Relaxed structures: Ta2AsP

Biaxial strain was applied to Ta2AsP in the (100) plane. Positive strain is tensile. Indices refer to the conventional cell of the ordered crystal (Imm2). On the tetragonal axes of the simpler crystal in which P and As aren't told apart, (100) is of the type {100}. The atoms and the rest of the lattice relaxed, so that the only stress is the imposed one.

Ta2AsP (Imm2), -0.8% biaxial strain in the (100) plane, relaxed in PBEsol (VASP):
{"group": "Imm2", "cell": {"a": 3.363, "b": 3.374, "c": 11.362}, "sites": [["As", "2b", 0, 0.5, 0.9175], ["P", "2a", 0, 0, 0.6677], ["Ta", "2a", 0, 0, 0.2449], ["Ta", "2b", 0, 0.5, 0.5048]]}

Ta2AsP (Imm2), +0.8% biaxial strain in the (100) plane, relaxed in PBEsol (VASP):
{"group": "Imm2", "cell": {"a": 3.328, "b": 3.417, "c": 11.545}, "sites": [["As", "2a", 0, 0, 0.0833], ["P", "2b", 0, 0.5, 0.8323], ["Ta", "2a", 0, 0, 0.4954], ["Ta", "2b", 0, 0.5, 0.2542]]}

Ta2AsP (Imm2), +1.6% biaxial strain in the (100) plane, relaxed in PBEsol (VASP):
{"group": "Imm2", "cell": {"a": 3.307, "b": 3.444, "c": 11.637}, "sites": [["As", "2b", 0, 0.5, 0.0836], ["P", "2a", 0, 0, 0.8323], ["Ta", "2a", 0, 0, 0.2538], ["Ta", "2b", 0, 0.5, 0.4955]]}

Ta2AsP (Imm2), +1.6% biaxial strain in the (100) plane, other dimensions held, relaxed in PBEsol (VASP):
{"group": "Imm2", "cell": {"a": 3.351, "b": 3.444, "c": 11.637}, "sites": [["As", "2a", 0, 0, 0.0833], ["P", "2b", 0, 0.5, 0.8324], ["Ta", "2a", 0, 0, 0.4953], ["Ta", "2b", 0, 0.5, 0.2543]]}
